Relaxed structures: WMoS2Se2

One point defect at a time was put into WMoS2Se2: Mo-on-W antisite (next to 6 S); O interstitial. The perfect cell has 36 atoms. Its lattice was held, and the atoms relaxed.

WMoS2Se2 (P-6m2), relaxed in HSE06+D3 (VASP):
{"group": "P-6m2", "cell": {"a": 3.2, "c": 25.644}, "sites": [["Mo", "2i", "2/3", "1/3", 0.2507], ["S", "2g", 0, 0, 0.3098], ["S", "2i", "2/3", "1/3", 0.06], ["Se", "2g", 0, 0, 0.1851], ["Se", "2i", "2/3", "1/3", 0.4342], ["W", "1a", 0, 0, 0], ["W", "1b", 0, 0, 0.5]]}

WMoS2Se2 (P-6m2), relaxed in rVV10 (our DFT code):
{"group": "P-6m2", "cell": {"a": 3.282, "c": 25.617}, "sites": [["Mo", "2i", "2/3", "1/3", 0.2509], ["S", "2g", 0, 0, 0.3111], ["S", "2i", "2/3", "1/3", 0.061], ["Se", "2g", 0, 0, 0.1836], ["Se", "2i", "2/3", "1/3", 0.4327], ["W", "1a", 0, 0, 0], ["W", "1b", 0, 0, 0.5]]}

WMoS2Se2 (P-6m2), relaxed in r2SCAN+D3(BJ) (our DFT code):
{"group": "P-6m2", "cell": {"a": 3.231, "c": 25.429}, "sites": [["Mo", "2i", "2/3", "1/3", 0.251], ["S", "2g", 0, 0, 0.3108], ["S", "2i", "2/3", "1/3", 0.0606], ["Se", "2g", 0, 0, 0.1845], ["Se", "2i", "2/3", "1/3", 0.4336], ["W", "1a", 0, 0, 0], ["W", "1b", 0, 0, 0.5]]}

WMoS2Se2 (P-6m2), relaxed in r2SCAN+D3(BJ)-ATM (our DFT code):
{"group": "P-6m2", "cell": {"a": 3.236, "c": 25.711}, "sites": [["Mo", "2i", "2/3", "1/3", 0.2509], ["S", "2g", 0, 0, 0.3101], ["S", "2i", "2/3", "1/3", 0.0599], ["Se", "2g", 0, 0, 0.1852], ["Se", "2i", "2/3", "1/3", 0.4344], ["W", "1a", 0, 0, 0], ["W", "1b", 0, 0, 0.5]]}

A neutral Mo-on-W antisite (next to 6 S) in WMoS2Se2 (P-6m2), 36-atom cell, relaxed in HSE06+D3 (VASP):
{"group": "P-62m", "cell": {"a": 5.543, "c": 25.644}, "sites": [["Mo", "1a", 0, 0, 0], ["Mo", "6i", 0, 0.3333, 0.2506], ["S", "2e", 0, 0, 0.3097], ["S", "4h", "1/3", "2/3", 0.3097], ["S", "6i", 0, 0.3341, 0.0598], ["Se", "2e", 0, 0, 0.185], ["Se", "4h", "1/3", "2/3", 0.185], ["Se", "6i", 0, "1/3", 0.4342], ["W", "1b", 0, 0, 0.5], ["W", "2c", "1/3", "2/3", 0], ["W", "2d", "1/3", "2/3", 0.5]]}

A neutral Mo-on-W antisite (next to 6 S) in WMoS2Se2 (P-6m2), 36-atom cell, relaxed in rVV10 (our DFT code):
{"group": "P-62m", "cell": {"a": 5.684, "c": 25.617}, "sites": [["Mo", "1a", 0, 0, 0], ["Mo", "6i", 0, 0.3333, 0.2508], ["S", "2e", 0, 0, 0.311], ["S", "4h", "1/3", "2/3", 0.311], ["S", "6i", 0, 0.3347, 0.0609], ["Se", "2e", 0, 0, 0.1835], ["Se", "4h", "1/3", "2/3", 0.1835], ["Se", "6i", 0, 0.3333, 0.4327], ["W", "1b", 0, 0, 0.5], ["W", "2c", "1/3", "2/3", 0], ["W", "2d", "1/3", "2/3", 0.5]]}

A neutral Mo-on-W antisite (next to 6 S) in WMoS2Se2 (P-6m2), 36-atom cell, relaxed in r2SCAN+D3(BJ) (our DFT code):
{"group": "P-62m", "cell": {"a": 5.597, "c": 25.429}, "sites": [["Mo", "1a", 0, 0, 0], ["Mo", "6i", 0, 0.3333, 0.2508], ["S", "2e", 0, 0, 0.3107], ["S", "4h", "1/3", "2/3", 0.3107], ["S", "6i", 0, 0.3347, 0.0605], ["Se", "2e", 0, 0, 0.1843], ["Se", "4h", "1/3", "2/3", 0.1843], ["Se", "6i", 0, 0.3333, 0.4336], ["W", "1b", 0, 0, 0.5], ["W", "2c", "1/3", "2/3", 0], ["W", "2d", "1/3", "2/3", 0.5]]}

A neutral Mo-on-W antisite (next to 6 S) in WMoS2Se2 (P-6m2), 36-atom cell, relaxed in r2SCAN+D3(BJ)-ATM (our DFT code):
{"group": "P-62m", "cell": {"a": 5.605, "c": 25.711}, "sites": [["Mo", "1a", 0, 0, 0], ["Mo", "6i", 0, 0.3333, 0.2507], ["S", "2e", 0, 0, 0.3099], ["S", "4h", "1/3", "2/3", 0.3099], ["S", "6i", 0, 0.3347, 0.0598], ["Se", "2e", 0, 0, 0.185], ["Se", "4h", "1/3", "2/3", 0.185], ["Se", "6i", 0, 0.3333, 0.4343], ["W", "1b", 0, 0, 0.5], ["W", "2c", "1/3", "2/3", 0], ["W", "2d", "1/3", "2/3", 0.5]]}

A neutral O interstitial in WMoS2Se2 (P-6m2), 36-atom cell, relaxed in HSE06+D3 (VASP) (doubtful: the cells may differ in a second way, such as a distortion that only some of them made, so their differences needn't come from the stated change):
{"group": "P31m", "cell": {"a": 5.543, "c": 25.644}, "sites": [["Mo", "1a", 0, 0, 0.7467], ["Mo", "2b", "1/3", "2/3", 0.7467], ["Mo", "3c", 0, 0.3195, 0.264], ["O", "1a", 0, 0, 0.2224], ["S", "1a", 0, 0, 0.0453], ["S", "1a", 0, 0, 0.3268], ["S", "1a", 0, 0, 0.9298], ["S", "2b", "1/3", "2/3", 0.0488], ["S", "2b", "1/3", "2/3", 0.3213], ["S", "2b", "1/3", "2/3", 0.9274], ["S", "3c", 0, 0.6666, 0.6879], ["Se", "1a", 0, 0, 0.1282], ["Se", "2b", "1/3", "2/3", 0.1978], ["Se", "3c", 0, 0.3331, 0.5706], ["Se", "3c", 0, 0.3339, 0.4393], ["Se", "3c", 0, 0.6669, 0.8122], ["W", "1a", 0, 0, 0.5049], ["W", "2b", "1/3", "2/3", 0.505], ["W", "3c", 0, 0.6573, 0.9879]]}

A neutral O interstitial in WMoS2Se2 (P-6m2), 36-atom cell, relaxed in rVV10 (our DFT code) (doubtful: the cells may differ in a second way, such as a distortion that only some of them made, so their differences needn't come from the stated change):
{"group": "P31m", "cell": {"a": 5.684, "c": 25.617}, "sites": [["Mo", "1a", 0, 0, 0.7453], ["Mo", "2b", "1/3", "2/3", 0.7454], ["Mo", "3c", 0, 0.3201, 0.2646], ["O", "1a", 0, 0, 0.2225], ["S", "1a", 0, 0, 0.0452], ["S", "1a", 0, 0, 0.3287], ["S", "1a", 0, 0, 0.9286], ["S", "2b", "1/3", "2/3", 0.0495], ["S", "2b", "1/3", "2/3", 0.3229], ["S", "2b", "1/3", "2/3", 0.9259], ["S", "3c", 0, 0.6665, 0.6856], ["Se", "1a", 0, 0, 0.1307], ["Se", "2b", "1/3", "2/3", 0.1965], ["Se", "3c", 0, 0.3331, 0.5727], ["Se", "3c", 0, 0.3341, 0.4389], ["Se", "3c", 0, 0.667, 0.8124], ["W", "1a", 0, 0, 0.5057], ["W", "2b", "1/3", "2/3", 0.5059], ["W", "3c", 0, 0.656, 0.9874]]}

A neutral O interstitial in WMoS2Se2 (P-6m2), 36-atom cell, relaxed in r2SCAN+D3(BJ) (our DFT code) (doubtful: the cells may differ in a second way, such as a distortion that only some of them made, so their differences needn't come from the stated change):
{"group": "P31m", "cell": {"a": 5.597, "c": 25.429}, "sites": [["Mo", "1a", 0, 0, 0.7457], ["Mo", "2b", "1/3", "2/3", 0.7458], ["Mo", "3c", 0, 0.3193, 0.2646], ["O", "1a", 0, 0, 0.2227], ["S", "1a", 0, 0, 0.045], ["S", "1a", 0, 0, 0.3284], ["S", "1a", 0, 0, 0.929], ["S", "2b", "1/3", "2/3", 0.0491], ["S", "2b", "1/3", "2/3", 0.3225], ["S", "2b", "1/3", "2/3", 0.9264], ["S", "3c", 0, 0.6665, 0.6863], ["Se", "1a", 0, 0, 0.1286], ["Se", "2b", "1/3", "2/3", 0.1975], ["Se", "3c", 0, 0.3331, 0.5717], ["Se", "3c", 0, 0.334, 0.4395], ["Se", "3c", 0, 0.667, 0.812], ["W", "1a", 0, 0, 0.5056], ["W", "2b", "1/3", "2/3", 0.5058], ["W", "3c", 0, 0.6565, 0.9875]]}

A neutral O interstitial in WMoS2Se2 (P-6m2), 36-atom cell, relaxed in r2SCAN+D3(BJ)-ATM (our DFT code) (doubtful: the cells may differ in a second way, such as a distortion that only some of them made, so their differences needn't come from the stated change):
{"group": "P31m", "cell": {"a": 5.605, "c": 25.711}, "sites": [["Mo", "1a", 0, 0, 0.7461], ["Mo", "2b", "1/3", "2/3", 0.7462], ["Mo", "3c", 0, 0.3188, 0.2642], ["O", "1a", 0, 0, 0.2227], ["S", "1a", 0, 0, 0.0451], ["S", "1a", 0, 0, 0.3274], ["S", "1a", 0, 0, 0.9301], ["S", "2b", "1/3", "2/3", 0.0487], ["S", "2b", "1/3", "2/3", 0.3215], ["S", "2b", "1/3", "2/3", 0.9275], ["S", "3c", 0, 0.6665, 0.6873], ["Se", "1a", 0, 0, 0.1278], ["Se", "2b", "1/3", "2/3", 0.1979], ["Se", "3c", 0, 0.3331, 0.5707], ["Se", "3c", 0, 0.334, 0.4399], ["Se", "3c", 0, 0.667, 0.8117], ["W", "1a", 0, 0, 0.5052], ["W", "2b", "1/3", "2/3", 0.5054], ["W", "3c", 0, 0.6567, 0.9879]]}
